Relaxed structures: Fe3Ge

In Fe3Ge, one Fe atom in 24 (next to 4 Fe and 4 Ge) was replaced by Na, Ta or Re. All runs used one cell of 32 atoms, in which the atoms and the lattice relaxed.

Na substituting for Fe (next to 4 Fe and 4 Ge) in Fe3Ge (Fm-3m), 1 in 24, spin-polarized, relaxed in r2SCAN:
{"group": "F-43m", "cell": {"a": 11.616}, "sites": [["Fe", "4b", 0, 0, 0.5], ["Fe", "4c", 0.25, 0.25, 0.25], ["Fe", "4d", 0.25, 0.25, 0.75], ["Fe", "16e", 0.1249, 0.1249, 0.6249], ["Fe", "16e", 0.1306, 0.1306, 0.1306], ["Fe", "24f", 0, 0, 0.2503], ["Fe", "24g", 0.0014, 0.25, 0.25], ["Ge", "16e", 0.1215, 0.1215, 0.3785], ["Ge", "16e", 0.1321, 0.1321, 0.8679], ["Na", "4a", 0, 0, 0]]}

Na substituting for Fe (next to 4 Fe and 4 Ge) in Fe3Ge (Fm-3m), 1 in 24, spin-polarized, relaxed in PBEsol:
{"group": "F-43m", "cell": {"a": 11.334}, "sites": [["Fe", "4b", 0, 0, 0.5], ["Fe", "4c", 0.25, 0.25, 0.25], ["Fe", "4d", 0.25, 0.25, 0.75], ["Fe", "16e", 0.1246, 0.1246, 0.6246], ["Fe", "16e", 0.1285, 0.1285, 0.1285], ["Fe", "24f", 0, 0, 0.2515], ["Fe", "24g", 0.0001, 0.25, 0.25], ["Ge", "16e", 0.1245, 0.1245, 0.3755], ["Ge", "16e", 0.1291, 0.1291, 0.8709], ["Na", "4a", 0, 0, 0]]}

Ta substituting for Fe (next to 4 Fe and 4 Ge) in Fe3Ge (Fm-3m), 1 in 24, spin-polarized, relaxed in r2SCAN:
{"group": "F-43m", "cell": {"a": 11.595}, "sites": [["Fe", "4b", 0, 0, 0.5], ["Fe", "4c", 0.25, 0.25, 0.25], ["Fe", "4d", 0.25, 0.25, 0.75], ["Fe", "16e", 0.1246, 0.1246, 0.6246], ["Fe", "16e", 0.1286, 0.1286, 0.1286], ["Fe", "24f", 0, 0, 0.2467], ["Fe", "24g", 0.0039, 0.25, 0.25], ["Ge", "16e", 0.1216, 0.1216, 0.3784], ["Ge", "16e", 0.1332, 0.1332, 0.8668], ["Ta", "4a", 0, 0, 0]]}

Ta substituting for Fe (next to 4 Fe and 4 Ge) in Fe3Ge (Fm-3m), 1 in 24, spin-polarized, relaxed in PBEsol:
{"group": "F-43m", "cell": {"a": 11.361}, "sites": [["Fe", "4b", 0, 0, 0.5], ["Fe", "4c", 0.25, 0.25, 0.25], ["Fe", "4d", 0.25, 0.25, 0.75], ["Fe", "16e", 0.1239, 0.1239, 0.6239], ["Fe", "16e", 0.1289, 0.1289, 0.1289], ["Fe", "24f", 0, 0, 0.2469], ["Fe", "24g", 0.0026, 0.25, 0.25], ["Ge", "16e", 0.1237, 0.1237, 0.3763], ["Ge", "16e", 0.132, 0.132, 0.868], ["Ta", "4a", 0, 0, 0]]}

Re substituting for Fe (next to 4 Fe and 4 Ge) in Fe3Ge (Fm-3m), 1 in 24, spin-polarized, relaxed in r2SCAN:
{"group": "F-43m", "cell": {"a": 11.546}, "sites": [["Fe", "4b", 0, 0, 0.5], ["Fe", "4c", 0.25, 0.25, 0.25], ["Fe", "4d", 0.25, 0.25, 0.75], ["Fe", "16e", 0.125, 0.125, 0.625], ["Fe", "16e", 0.1276, 0.1276, 0.1276], ["Fe", "24f", 0, 0, 0.249], ["Fe", "24g", 0.0021, 0.25, 0.25], ["Ge", "16e", 0.1239, 0.1239, 0.3761], ["Ge", "16e", 0.1286, 0.1286, 0.8714], ["Re", "4a", 0, 0, 0]]}

Re substituting for Fe (next to 4 Fe and 4 Ge) in Fe3Ge (Fm-3m), 1 in 24, spin-polarized, relaxed in PBEsol:
{"group": "F-43m", "cell": {"a": 11.33}, "sites": [["Fe", "4b", 0, 0, 0.5], ["Fe", "4c", 0.25, 0.25, 0.25], ["Fe", "4d", 0.25, 0.25, 0.75], ["Fe", "16e", 0.1245, 0.1245, 0.6245], ["Fe", "16e", 0.1277, 0.1277, 0.1277], ["Fe", "24f", 0, 0, 0.2489], ["Fe", "24g", 0.002, 0.25, 0.25], ["Ge", "16e", 0.1242, 0.1242, 0.3758], ["Ge", "16e", 0.1294, 0.1294, 0.8706], ["Re", "4a", 0, 0, 0]]}
